Relaxed structures: SnZnGe2O6

One point defect at a time was put into SnZnGe2O6: Zn vacancy; Sn vacancy. The perfect cell has 40 atoms. Its lattice was held, and the atoms relaxed.

SnZnGe2O6 (R3), relaxed in r2SCAN:
{"group": "R3", "cell": {"a": 5.235, "c": 13.268}, "sites": [["Ge", "3a", 0, 0, 0.0018], ["Ge", "3a", 0, 0, 0.5033], ["O", "9b", 0.0646, 0.7222, 0.5744], ["O", "9b", 0.1231, 0.346, 0.0733], ["Sn", "3a", 0, 0, 0.7626], ["Zn", "3a", 0, 0, 0.2841]]}

SnZnGe2O6 (R3), relaxed in PBEsol:
{"group": "R3", "cell": {"a": 5.243, "c": 13.292}, "sites": [["Ge", "3a", 0, 0, 0.0012], ["Ge", "3a", 0, 0, 0.5037], ["O", "9b", 0.0604, 0.7186, 0.5751], ["O", "9b", 0.1201, 0.3469, 0.0731], ["Sn", "3a", 0, 0, 0.761], ["Zn", "3a", 0, 0, 0.2843]]}

A neutral Zn vacancy in SnZnGe2O6 (R3), 40-atom cell, relaxed in r2SCAN:
39
Lattice="5.2347 3.0223 -4.4228 -5.2347 3.0223 -4.4228 0 6.0445 4.4228" pbc="T T T"
Ge -2.62 4.562 -6.563
O 0.972 4.118 -5.691
O -2.166 6.181 -5.692
O 1.186 7.884 -5.689
Ge 2.574 7.499 -4.454
Ge 0.037 3.176 -4.424
Ge -2.638 7.496 -4.278
O -3.739 2.49 -3.457
O 1.663 2.807 -3.471
O 4.644 4.531 -3.47
O -3.92 6.478 -3.466
O 2.427 9.119 -3.467
O -1.211 11.013 -3.465
O 1.621 6.23 -3.425
O -0.338 4.521 -3.272
O -1.194 7.092 -3.287
Sn -2.588 4.434 -3.112
Sn -0.059 9.083 -3.128
Sn 2.677 4.547 -2.799
Ge -0.005 6.039 -2.262
Ge -5.153 6.089 -2.107
Ge 2.519 10.514 -2.131
O -2.079 2.996 -1.305
O 1.169 4.79 -1.26
O 3.653 5.76 -1.316
O 0.631 7.533 -1.289
O -1.547 9.36 -1.285
O 0.963 1.3 -1.218
O -1.548 5.714 -1.196
O -4.639 7.636 -1.22
O 3.667 9.282 -1.248
Zn -0.034 3.043 -0.709
Zn -2.554 7.536 -0.657
Zn 2.591 7.536 -0.702
Ge 5.197 9.043 -0.015
O -1.133 8.084 0.839
O -1.108 3.982 0.859
O 2.329 6.163 0.896
Sn -0.152 6.067 1.135

A neutral Zn vacancy in SnZnGe2O6 (R3), 40-atom cell, relaxed in PBEsol:
39
Lattice="5.2427 3.0269 -4.4308 -5.2427 3.0269 -4.4308 0 6.0538 4.4308" pbc="T T T"
Ge 2.579 4.501 -6.579
Ge -2.616 4.556 -6.57
O 0.985 4.135 -5.733
O -2.156 6.186 -5.709
O 1.154 7.875 -5.696
Ge 0.023 3.162 -4.452
Ge 2.583 7.498 -4.468
Ge -2.597 7.533 -4.3
O -3.739 2.49 -3.491
O 1.655 2.803 -3.484
O 4.647 4.549 -3.46
O -3.893 6.485 -3.492
O 2.371 9.102 -3.477
O -1.216 11.011 -3.491
O 1.617 6.239 -3.42
O -0.366 4.531 -3.309
O -1.148 7.133 -3.302
Sn -2.601 4.47 -3.129
Sn 0.023 9.127 -3.138
Sn 2.659 4.542 -2.814
Ge -0.007 6.048 -2.265
Ge -5.181 6.081 -2.127
O -2.052 3.029 -1.28
O 1.132 4.788 -1.267
O 3.614 5.758 -1.28
O 0.63 7.565 -1.262
O 3.675 9.285 -1.251
O -1.554 9.351 -1.26
O 0.952 1.305 -1.215
O -1.576 5.742 -1.209
O -4.641 7.641 -1.241
Zn -0.009 3.069 -0.709
Zn -2.568 7.536 -0.656
Zn 2.595 7.566 -0.691
Ge 5.207 9.068 -0.025
O -1.094 3.983 0.896
O 2.287 6.183 0.925
O -1.175 8.069 0.884
Sn -0.106 6.052 1.146

A neutral Sn vacancy in SnZnGe2O6 (R3), 40-atom cell, relaxed in r2SCAN:
39
Lattice="5.2347 3.0223 -4.4228 -5.2347 3.0223 -4.4228 0 6.0445 4.4228" pbc="T T T"
O -2.076 5.998 -5.792
O 0.773 7.766 -5.846
O 0.633 4.297 -5.646
Zn -0.1 6.092 -5.195
Ge -0.071 3.213 -4.421
Ge -2.81 7.574 -4.088
O 4.403 4.579 -3.66
O -1.141 7.087 -3.582
O 1.569 2.88 -3.53
O -3.755 2.959 -3.531
O -1.225 10.941 -3.518
O -0.917 4.444 -3.364
O 1.204 5.8 -3.406
O -3.628 6.174 -3.263
Sn 0.147 9.275 -3.071
Sn 2.594 4.468 -2.736
Sn -2.77 4.394 -2.546
Ge -0.103 6.165 -2.232
O -1.899 2.819 -1.448
O 3.522 5.89 -1.442
O 0.686 7.578 -1.432
O 0.841 1.376 -1.276
O -1.617 5.761 -1.274
O 3.798 9.035 -1.282
O -1.722 9.23 -1.281
O 1.219 4.626 -1.078
O -4.532 7.56 -1.027
Zn 0.011 3.061 -0.587
Zn 2.506 7.526 -0.609
Zn -2.611 7.629 -0.625
Ge -0.058 0.047 -0.069
Ge -2.308 4.704 0.448
O -0.777 7.753 0.634
O -0.585 4.3 0.974
O 2.038 6.178 0.956
O -2.806 6.464 1.082
Ge -1.67 7.368 2.087
Ge 2.484 7.456 2.27
Ge -0.017 3.259 2.354

A neutral Sn vacancy in SnZnGe2O6 (R3), 40-atom cell, relaxed in PBEsol:
39
Lattice="5.2427 3.0269 -4.4308 -5.2427 3.0269 -4.4308 0 6.0538 4.4308" pbc="T T T"
O 0.808 7.794 -5.849
O -2.116 6.112 -5.736
O 0.643 4.318 -5.632
Zn -0.068 6.108 -5.167
Ge -0.082 3.184 -4.443
Ge -2.704 7.56 -4.218
Ge 2.857 7.704 -4.026
O 4.448 4.606 -3.655
O -1.05 7.093 -3.573
O 1.569 2.847 -3.525
O -3.739 2.961 -3.532
O -1.264 10.987 -3.455
O 1.297 5.889 -3.434
O -0.85 4.46 -3.337
O -3.628 6.208 -3.336
O 2.372 9.475 -3.329
Sn 0.107 9.261 -3.068
Sn 2.606 4.464 -2.804
Sn -2.75 4.442 -2.594
Ge -0.017 6.089 -2.158
Ge 5.219 6.277 -2.079
O -1.92 2.849 -1.431
O 3.507 5.838 -1.384
O 0.697 7.617 -1.417
O 0.836 1.383 -1.29
O -1.634 5.804 -1.286
O 3.783 9.052 -1.253
O -1.737 9.258 -1.261
O 1.107 4.682 -1.166
O -4.553 7.557 -1.001
Zn -2.605 7.603 -0.658
Zn 0.007 3.081 -0.597
Zn 2.517 7.528 -0.602
Ge -0.027 0.062 -0.079
O -0.824 7.74 0.637
O 2.057 6.145 0.922
O -0.659 4.265 0.997
Ge -1.743 7.384 2.105
Ge 2.478 7.466 2.241
